Bi2CoFeO6 (R3)

Bi2CoFeO6 was derived from Bi2MnFeO6 (R3; itself made from BiFeO3 by substitution) by replacing Mn by Co.

The geometry is from PBEsol (VASP, 520 eV cutoff) under symmetry constraints. Single-point runs followed with RPBE (Quantum ESPRESSO). Values from the machine-learned potential MACE-MPA-0 follow a separate relaxation.

Computing times, on virtual CPUs of a shared server
Method | k-points | One run
PBEsol (VASP) | 7×7×7 | not given
RPBE (Quantum ESPRESSO) | 7×7×7 | 4.4 min on 6 CPUs
MACE-MPA-0 | n/a | under 1 s on 1 CPU
One run is the wall time to compute the 10-atom cell from scratch, at fixed geometry with those k-points, plus any analysis of its bands, orbitals and charges, which differs between methods.

Spin-orbit coupling is left out of the properties listed below, though the crystal holds Bi. The spins were started parallel, and another order may lie lower.

The crystal is trigonal (R3). Its primitive cell in POSCAR format:
Bi2CoFeO6
1.0
2.7233 -1.5723 4.4358
0 3.1446 4.4358
-2.7233 -1.5723 4.4358
O Co Fe Bi
6 1 1 2
Direct
0.0314 0.907 0.4387
0.907 0.4387 0.0314
0.4387 0.0314 0.907
0.5226 0.9481 0.3924
0.9481 0.3924 0.5226
0.3924 0.5226 0.9481
0.2133 0.2133 0.2133
0.7216 0.7216 0.7216
0.4916 0.4916 0.4916
0.9872 0.9872 0.9872

Fe has 6 O at 1.95 to 2.07 Å; Co has 6 O at 1.91 to 1.92 Å; Bi has 6 O at 2.34 to 2.43 Å.

Band gap (eV): PBEsol gives 0.22, RPBE gives 0.43
Formation energy (eV/atom): PBEsol gives −1.228
Spin moment per atom (μB): PBEsol gives 0.50, RPBE gives 0.50
Volume per atom (Å³): PBEsol gives 11.40, MACE-MPA-0 gives 12.98
Bulk modulus (GPa): MACE-MPA-0 gives 73

The PBEsol gap is so narrow that the bands may be crossed or inverted.

At 0 K, MACE-MPA-0 finds it unstable, with imaginary vibration in a supercell of 80 atoms (down to 43i cm⁻¹).